Relaxed structures: In4Al2P3As3

In In4Al2P3As3, every As atom was replaced by N or Sb. Each began in the structure of In4Al2P3As3, and the atoms and the lattice relaxed within its symmetry.

In4Al2P3Sb3 (Cm), held on the lattice of In4Al2P3As3, relaxed in PBEsol:
{"group": "Cm", "cell": {"a": 17.976, "b": 4.139, "c": 8.244, "beta": 103.26}, "sites": [["Al", "2a", 0.0098, 0, 0.512], ["Al", "2a", 0.0151, 0, 0.004], ["In", "2a", 0.1542, 0.5, 0.3426], ["In", "2a", 0.1589, 0.5, 0.8184], ["In", "2a", 0.3206, 0, 0.6584], ["In", "2a", 0.342, 0, 0.1649], ["P", "2a", 0.0739, 0, 0.293], ["P", "2a", 0.0806, 0, 0.7872], ["P", "2a", 0.2428, 0.5, 0.6208], ["Sb", "2a", 0.2461, 0.5, 0.1279], ["Sb", "2a", 0.4261, 0, 0.4743], ["Sb", "2a", 0.43, 0, 0.9465]]}
